EuNi3In6 (Pmmn)

The starting structure is that of CeNi3In6 (Pmmn), with Ce replaced by Eu.

VASP relaxed the atoms and the lattice in PBE+U, with PBE PAW potentials (Ni_pv, In_d, Eu), a 520 eV cutoff, Gaussian smearing of 0.1 eV, U = 6 eV on Eu f and 6×4×2 k-points along the computed cell's own vectors. The spins are collinear and spin–orbit coupling is left out, so no moment has an orbital part. An atom's moment is the part within a sphere round it, so the atoms' moments needn't add up to the cell's. In a test, a search of spin orders like the one below ended with antiparallel spins for three in four known antiferromagnets, and with parallel ones for seven in eight ferromagnets.

Computing times, on virtual CPUs of a shared Intel Xeon server
Method | k-points | Work | Runs | Total CPU time
PBE+U (VASP) | 6×4×2 | 1 cell of 20 atoms, relaxed | 5 | 45 h
A total includes any relaxation, mostly from another method's geometry, and further runs for band edges, spin states, other properties or references, whose cells and meshes can differ.

The PBE+U formation energy is against the pure elements, each relaxed by the same method, and has no fitted corrections. In a test on known compounds, such values lay typically 0.05 eV per atom from measured enthalpies, and over 0.18 in one case of ten. It doesn't show whether the crystal is stable against other compounds.

The crystal is orthorhombic, Pmmn (No. 59, origin choice 1), with a = 4.404 Å, b = 7.653 Å, c = 12.249 Å. These and the sites are of the conventional cell, and the computed one has 20 atoms.

Element | Site | Position | Spin moment in PBE+U (μB)
Ni | 2b | 0, 1/2, 0.4620 | −0.01
Ni | 4e | 0, 0.3280, 0.0621 | 0.00
In | 2b | 0, 1/2, 0.2488 | 0.00
In | 2a | 0, 0, 0.0132 | 0.00
In | 4e | 0, 0.1991, 0.5833 | 0.00
In | 4e | 0, 0.2927, 0.8385 | 0.00
Eu | 2a | 0, 0, 0.3242 | 6.73

Property | Method and value
Net spin moment of the 20-atom cell | PBE+U gives 14.18 μB
Formation energy | PBE+U gives −0.259 eV/atom
Volume | PBE+U gives 20.64 Å³ per atom

In PBE+U the state given has parallel spins, and no gap or one of under 0.1 eV. Its spins started with sizes of 1.5 μB on Ni and 7 μB on Eu. The crystal was first relaxed from a start with the spin of Eu opposed to those of the 3d metals, and two other patterns of signs were then tried at that geometry. The first state is the one given. The nearest other had antiparallel spins that cancel, and lay within 1 meV per atom of Eu of it, above or below. So small a difference leaves the true order open. The relaxation kept the symmetry of the atoms and their starting spins. Any distortions of under 0.02 Å were then averaged out.